Trigonal IrPd2NiSi2 from first principles

This crystal was derived from RuPd2NiSi2 (P3m1; itself made from Ni2Si by substitution) by replacing Ru by Ir.

Method
We optimised the atoms and lattice with plane-wave PBEsol in VASP, keeping the symmetry. For comparison we relaxed it with the machine-learned potential PET-OMat-S.

Computing times, on virtual CPUs of a shared server
Method | k-points | One run
PBEsol (VASP) | 10×10×7 | 89 s on 1 CPU
r2SCAN (VASP) | 10×10×7 | 5.7 min on 1 CPU
PET-OMat-S | n/a | under 1 s on 1 CPU
One run is the wall time to compute the 6-atom cell from scratch, at fixed geometry with those k-points, plus any analysis of its bands, orbitals and charges, which differs between methods.

The density of states is a broadened average over interpolated bands, and can be 20% or more from the value at the Fermi level itself. The properties listed below are for a state with no moment on Ni.

Properties
Property | Method and value
Formation energy (eV/atom) | PBEsol gives −0.534, PET-OMat-S gives −0.496
Volume per atom (Å³) | PBEsol gives 13.77, PET-OMat-S gives 14.36
Bulk modulus (GPa) | PET-OMat-S gives 150
Density of states at E_F (states/eV per atom) | PBEsol gives 0.38

It has no band gap in PBEsol.

Stability
At 0 K, PET-OMat-S finds no imaginary vibration in a supercell of 48 atoms.

Structure
data_IrPd2NiSi2
_symmetry_space_group_name_H-M 'P3m1'
_symmetry_Int_Tables_number 156
_cell_length_a 3.966
_cell_length_b 3.966
_cell_length_c 6.068
_cell_angle_alpha 90
_cell_angle_beta 90
_cell_angle_gamma 120
loop_
_atom_site_label
_atom_site_fract_x
_atom_site_fract_y
_atom_site_fract_z
Si1 0 0 0.3291
Si2 0.6667 0.3333 0.7997
Ni1 0.3333 0.6667 0.46
Ir1 0 0 0.7117
Pd1 0.6667 0.3333 0.2209
Pd2 0.3333 0.6667 0.9786